Relaxed structures: WSSe

Sheets with different numbers of (0001) layers were taken from layered WSSe, stacked as in the bulk. Each sheet stands free in vacuum, and its atoms and in-plane lattice relaxed.

A sheet of WSSe (P63mc), 1 layer, relaxed in PBE+D3(BJ) (GPAW):
3
Lattice="3.2195 0 0 -1.6098 2.7882 0 0 0 16.2624" pbc="T T F"
S 1.61 0.929 6.498
W 0 1.859 8.042
Se 1.61 0.929 9.762

A sheet of WSSe (P63mc), 2 layers, relaxed in PBE+D3(BJ) (GPAW):
6
Lattice="3.2165 0 0 -1.6082 2.7855 0 0 0 22.4798" pbc="T T F"
S 1.608 0.929 6.483
W 0 1.857 8.028
Se 1.608 0.929 9.747
S 0 1.857 12.731
W 1.608 0.929 14.274
Se 0 1.857 15.994

A sheet of WSSe (P63mc), 3 layers, relaxed in PBE+D3(BJ) (GPAW):
9
Lattice="3.2151 0 0 -1.6076 2.7844 0 0 0 28.6972" pbc="T T F"
S 1.608 0.928 6.464
W 0 1.856 8.01
Se 1.608 0.928 9.729
S 0 1.856 12.716
W 1.608 0.928 14.26
Se 0 1.856 15.978
S 1.608 0.928 18.966
W 0 1.856 20.51
Se 1.608 0.928 22.23
